Triclinic Bi6Sb2SeSTe10 from first principles

This crystal was derived from Bi3SbSeTe5 (Cm; itself made from Bi2Te3 by substitution) by replacing 50% of the Se by S in an ordered pattern.

How was it computed?
Structure relaxed by PBE+D3(BJ) in our DFT code. Also run on that structure: the hybrid HSE03 (VASP).

Computing times, on virtual CPUs of a shared Intel Xeon (Granite Rapids) server
Method | k-points | One run
PBE+D3(BJ) (our DFT code) | 3×3×2 | 6.2 min on 2 CPUs
r2SCAN+D3(BJ)-ATM (our DFT code) | 3×3×2 | 3 min on 6 CPUs
HSE03 (VASP) | 2×2×1 | not given
One run is the wall time to compute the 20-atom cell from scratch, at fixed geometry with those k-points, plus any analysis of its bands, orbitals and charges, which differs between methods.

Spin-orbit coupling is left out of the properties listed below, though the crystal holds Bi and Te. The formation energy's elemental references include the S8 molecule.

What does the calculation predict?
Method | Band gap (eV) | Formation energy (eV/atom) | Volume per atom (Å³)
PBE+D3(BJ) | 0.25 | −0.218 | 32.36
HSE03 | 0.45 | n/a | n/a

The PBE+D3(BJ) gap is so narrow that the bands may be crossed or inverted. The tight-binding model GFN1-xTB has no result, as it relaxes the crystal to another structure.

What is known of its stability?
At 0 K, the machine-learned potential PET-OMat-S+D3(BJ) finds no imaginary vibration in a supercell of 80 atoms.

Where are the atoms?
The crystal is triclinic (P1). Its primitive cell in fractional coordinates:
a, b, c = 8.591, 8.598, 10.409 Å; α, β, γ = 102.03°, 89.94°, 119.88°
S 0.6095 0.722 0.6614
Se 0.1057 0.2155 0.6439
Sb 0.2021 0.9015 0.2076
Sb 0.7021 0.4015 0.2055
Te 0.1053 0.7056 0.6225
Te 0.6059 0.206 0.6226
Te 0.5036 0.4953 0.9991
Te 0.0045 0.9957 0.9996
Te 0.895 0.7886 0.3714
Te 0.3969 0.2909 0.3708
Te 0.4959 0.0021 0.9979
Te 0.9967 0.502 0.9947
Te 0.3947 0.7903 0.3703
Te 0.8938 0.2908 0.3693
Bi 0.2941 0.1001 0.7889
Bi 0.7919 0.603 0.7896
Bi 0.1973 0.3991 0.192
Bi 0.6977 0.8983 0.1922
Bi 0.3064 0.5987 0.8
Bi 0.801 0.0934 0.8007